Crystal record: BaSrLa2N2Se2 (Pc)

BaSrLa2N2Se2 was built from BaLaNO (Pca21) by replacing O by Se, then replacing 50% of the Ba by Sr in an ordered pattern.

The geometry is from r2SCAN (VASP, 520 eV cutoff) under symmetry constraints. Single-point runs followed with the hybrid HSE06 (VASP). Values from PBEsol (Quantum ESPRESSO) follow a separate relaxation.

Computing times, on virtual CPUs of a shared Intel Xeon server
Method | k-points | One run
r2SCAN (VASP) | 4×2×4 | not given
r2SCAN (GPAW) | 4×2×4 | 2.9 h on 8 CPUs
PBEsol (Quantum ESPRESSO) | 4×2×4 | not given
HSE06 (VASP) | 2×1×2 | not given
sX-LDA (VASP) | 2×1×2 | not given
One run is the wall time to compute the 16-atom cell from scratch, at fixed geometry with those k-points, plus any analysis of its bands, orbitals and charges, which differs between methods.

{"space_group": "Pc (No. 7)", "abc_angstrom": [6.408, 10.8, 6.67], "angles": [90, 90.31, 90], "sites": [["N", "2a", 0.3894, 0.5885, 0.0999], ["N", "2a", 0.8963, 0.5962, 0.4094], ["Se", "2a", 0.4452, 0.1426, 0.0088], ["Se", "2a", 0.9509, 0.1373, 0.48], ["Sr", "2a", 0.952, 0.1618, 0.9969], ["Ba", "2a", 0.4545, 0.1601, 0.4993], ["La", "2a", 0.0164, 0.5883, 0.08], ["La", "2a", 0.5166, 0.5886, 0.4258]]}

Property | Method and value
Band gap (eV) | r2SCAN gives 1.58, HSE06 gives 2.24, PBEsol gives 1.19
Formation energy (eV/atom) | r2SCAN gives −1.852, PBEsol gives −1.597
Volume per atom (Å³) | r2SCAN gives 28.85, PBEsol gives 27.76
Harmonic-mean electron mass (m_e) | r2SCAN gives 0.507
Harmonic-mean hole mass (m_e) | r2SCAN gives 1.66

In r2SCAN the gap is nearly direct.

At 0 K, the machine-learned potential PET-OMat-S finds no imaginary vibration in a supercell of 64 atoms. Its r2SCAN energy of mixing from BaLaNSe and SrLaNSe in the Pca21 structure is +13 meV/atom.